Relaxed structures: InGa2AsSb2

In InGa2AsSb2, one In atom in 5 was replaced by Cd, Sn or Hf. All runs used one cell of 30 atoms, in which the atoms and the lattice relaxed.

Cd substituting for In in InGa2AsSb2 (I-4m2), 1 in 5, spin-polarized, relaxed in r2SCAN (VASP):
{"group": "I-4", "cell": {"a": 9.605, "c": 18.578}, "sites": [["As", "2d", 0, 0.5, 0.75], ["As", "8g", 0.099, 0.1999, 0.2494], ["Cd", "2a", 0, 0, 0], ["Ga", "4e", 0, 0, 0.3223], ["Ga", "8g", 0.0985, 0.6999, 0.8225], ["Ga", "8g", 0.1028, 0.7004, 0.1774], ["In", "8g", 0.1022, 0.6982, 0.5013], ["Sb", "4f", 0, 0.5, 0.095], ["Sb", "8g", 0.0979, 0.1963, 0.9047], ["Sb", "8g", 0.1011, 0.1999, 0.5948]]}

Cd substituting for In in InGa2AsSb2 (I-4m2), 1 in 5, spin-polarized, relaxed in PBEsol (VASP):
{"group": "I-4", "cell": {"a": 9.565, "c": 18.503}, "sites": [["As", "2d", 0, 0.5, 0.75], ["As", "8g", 0.0991, 0.2001, 0.2495], ["Cd", "2a", 0, 0, 0], ["Ga", "4e", 0, 0, 0.3223], ["Ga", "8g", 0.0987, 0.7, 0.8224], ["Ga", "8g", 0.1025, 0.7006, 0.1772], ["In", "8g", 0.1022, 0.698, 0.5016], ["Sb", "4f", 0, 0.5, 0.0947], ["Sb", "8g", 0.0974, 0.1956, 0.905], ["Sb", "8g", 0.1014, 0.1997, 0.5946]]}

Sn substituting for In in InGa2AsSb2 (I-4m2), 1 in 5, relaxed in r2SCAN (VASP):
{"group": "I-4", "cell": {"a": 9.695, "c": 18.549}, "sites": [["As", "2d", 0, 0.5, 0.75], ["As", "8g", 0.1011, 0.2001, 0.2507], ["Ga", "4e", 0, 0, 0.322], ["Ga", "8g", 0.097, 0.6994, 0.1785], ["Ga", "8g", 0.1018, 0.7, 0.8216], ["In", "8g", 0.0998, 0.7018, 0.4982], ["Sb", "4f", 0, 0.5, 0.0952], ["Sb", "8g", 0.0974, 0.2009, 0.5954], ["Sb", "8g", 0.1013, 0.2022, 0.9047], ["Sn", "2a", 0, 0, 0]]}

Sn substituting for In in InGa2AsSb2 (I-4m2), 1 in 5, relaxed in PBEsol (VASP):
{"group": "I-4", "cell": {"a": 9.655, "c": 18.483}, "sites": [["As", "2d", 0, 0.5, 0.75], ["As", "8g", 0.1011, 0.2, 0.2508], ["Ga", "4e", 0, 0, 0.3221], ["Ga", "8g", 0.097, 0.6994, 0.1786], ["Ga", "8g", 0.1017, 0.7, 0.8216], ["In", "8g", 0.1001, 0.7018, 0.4981], ["Sb", "4f", 0, 0.5, 0.0951], ["Sb", "8g", 0.0971, 0.2011, 0.5953], ["Sb", "8g", 0.1016, 0.2026, 0.9047], ["Sn", "2a", 0, 0, 0]]}

Hf substituting for In in InGa2AsSb2 (I-4m2), 1 in 5, relaxed in r2SCAN (VASP):
{"group": "I-4", "cell": {"a": 9.623, "c": 18.766}, "sites": [["As", "2d", 0, 0.5, 0.75], ["As", "8g", 0.0997, 0.2001, 0.2503], ["Ga", "4e", 0, 0, 0.3226], ["Ga", "8g", 0.0986, 0.6963, 0.1793], ["Ga", "8g", 0.1029, 0.6981, 0.8207], ["Hf", "2a", 0, 0, 0], ["In", "8g", 0.1083, 0.6991, 0.4992], ["Sb", "4f", 0, 0.5, 0.0944], ["Sb", "8g", 0.0948, 0.2027, 0.5946], ["Sb", "8g", 0.0969, 0.1929, 0.9022]]}

Hf substituting for In in InGa2AsSb2 (I-4m2), 1 in 5, relaxed in PBEsol (VASP):
{"group": "I-4", "cell": {"a": 9.559, "c": 18.764}, "sites": [["As", "2d", 0, 0.5, 0.75], ["As", "8g", 0.0995, 0.1999, 0.2502], ["Ga", "4e", 0, 0, 0.3229], ["Ga", "8g", 0.0987, 0.6953, 0.1793], ["Ga", "8g", 0.1037, 0.6974, 0.8206], ["Hf", "2a", 0, 0, 0], ["In", "8g", 0.112, 0.6982, 0.4993], ["Sb", "4f", 0, 0.5, 0.0938], ["Sb", "8g", 0.0932, 0.2035, 0.5939], ["Sb", "8g", 0.0956, 0.1906, 0.9013]]}
